Relaxed structures: Ti3ZnN

One point defect at a time was put into Ti3ZnN: Ti-on-Zn antisite; B interstitial. The perfect cell has 35 atoms. Its lattice was held, and the atoms relaxed.

Ti3ZnN (Pm-3m), relaxed in r2SCAN:
{"group": "Pm-3m", "cell": {"a": 4.086}, "sites": [["N", "1b", 0.5, 0.5, 0.5], ["Ti", "3c", 0, 0.5, 0.5], ["Zn", "1a", 0, 0, 0]]}

Ti3ZnN (Pm-3m), relaxed in PBEsol:
{"group": "Pm-3m", "cell": {"a": 4.059}, "sites": [["N", "1b", 0.5, 0.5, 0.5], ["Ti", "3c", 0, 0.5, 0.5], ["Zn", "1a", 0, 0, 0]]}

A neutral Ti-on-Zn antisite in Ti3ZnN (Pm-3m), 35-atom cell, relaxed in r2SCAN:
{"group": "R-3", "cell": {"a": 15.289, "c": 7.077}, "sites": [["N", "3b", 0, 0, 0.5], ["N", "18f", 0.0479, 0.2394, 0.1678], ["Ti", "3a", 0, 0, 0], ["Ti", "9e", 0, 0.5, 0], ["Ti", "18f", 0.0243, 0.6192, 0.3318], ["Ti", "18f", 0.0249, 0.1187, 0.3311], ["Ti", "18f", 0.0722, 0.8579, 0.9979], ["Zn", "18f", 0.0476, 0.2387, 0.6663]]}

A neutral Ti-on-Zn antisite in Ti3ZnN (Pm-3m), 35-atom cell, relaxed in PBEsol:
{"group": "R-3", "cell": {"a": 15.188, "c": 7.031}, "sites": [["N", "3b", 0, 0, 0.5], ["N", "18f", 0.0478, 0.239, 0.1676], ["Ti", "3a", 0, 0, 0], ["Ti", "9e", 0, 0.5, 0], ["Ti", "18f", 0.0244, 0.6193, 0.3317], ["Ti", "18f", 0.025, 0.119, 0.3321], ["Ti", "18f", 0.0724, 0.8575, 0.9978], ["Zn", "18f", 0.0475, 0.2387, 0.6663]]}

A neutral B interstitial in Ti3ZnN (Pm-3m), 35-atom cell, relaxed in r2SCAN:
36
Lattice="4.0861 -4.0861 -4.0861 -4.0861 0 -8.1722 8.1722 4.0861 0" pbc="T T T"
Ti -0.016 -2.03 -10.18
N 2.021 -2.023 -10.217
Ti 4.084 -2.015 -10.225
Ti 2.022 0.013 -10.191
Ti 6.148 0.013 -10.21
Zn -0.011 0.012 -8.268
Ti 2.043 -2.043 -8.172
Zn 4.089 0.003 -8.178
Zn 8.169 -0.003 -8.166
Ti 6.098 2.031 -8.174
Ti 2.077 2.074 -8.176
Ti 4.102 -2.056 -6.164
Ti 10.236 -0.013 -6.153
N 2.066 -2.064 -6.127
N 6.138 -2.046 -6.128
Ti -2.068 0 -6.127
B 0 0 -6.129
Ti 2.068 0 -6.132
Ti 6.11 -0.013 -6.135
Ti 4.086 2.043 -6.129
N 6.116 2.021 -6.128
Ti 8.174 2.015 -6.119
N 2.056 2.065 -6.13
Ti 2.09 -2.067 -4.084
Ti 6.083 -2.019 -4.088
Zn 4.082 0 -4.082
Zn 8.172 0 -4.086
Ti 6.095 2.012 -4.082
Ti 2.074 2.056 -4.084
Zn 0.011 -0.012 -3.99
Ti 8.173 2.02 -2.078
Ti 2.043 0 -2.043
N 6.129 2.043 -2.043
N 10.207 2.046 -2.044
Ti 4.085 2.067 -2.008
Zn 0.004 0 -0.004

A neutral B interstitial in Ti3ZnN (Pm-3m), 35-atom cell, relaxed in PBEsol:
36
Lattice="4.0593 -4.0593 -4.0593 -4.0593 0 -8.1185 8.1185 4.0593 0" pbc="T T T"
Ti 4.057 -1.996 -10.156
Ti -0.016 -2.017 -10.119
N 2.008 -2.01 -10.149
Ti 2.009 0.013 -10.127
Ti 6.107 0.014 -10.144
Zn -0.01 0.011 -8.215
Ti 2.03 -2.03 -8.119
Zn 4.062 0.003 -8.124
Zn 8.115 -0.003 -8.113
Ti 6.062 2.018 -8.12
Ti 2.059 2.058 -8.121
N 2.052 -2.049 -6.088
Ti 4.075 -2.042 -6.118
N 6.097 -2.033 -6.088
Ti -2.06 0 -6.087
B 0 0 -6.089
Ti 2.06 0 -6.091
Ti 6.071 -0.014 -6.093
Ti 10.169 -0.013 -6.11
Ti 4.059 2.03 -6.089
N 6.077 2.009 -6.088
Ti 8.121 1.996 -6.081
N 2.042 2.051 -6.09
Ti 2.07 -2.05 -4.058
Ti 6.049 -2.009 -4.061
Zn 4.055 0 -4.056
Zn 8.119 0 -4.059
Ti 2.057 2.041 -4.058
Ti 6.059 2.002 -4.056
Zn 0.01 -0.011 -3.963
Ti 8.119 2.01 -2.059
Ti 2.03 0 -2.03
Ti 4.059 2.05 -2.001
N 6.089 2.03 -2.03
N 10.14 2.033 -2.031
Zn 0.004 0 -0.004
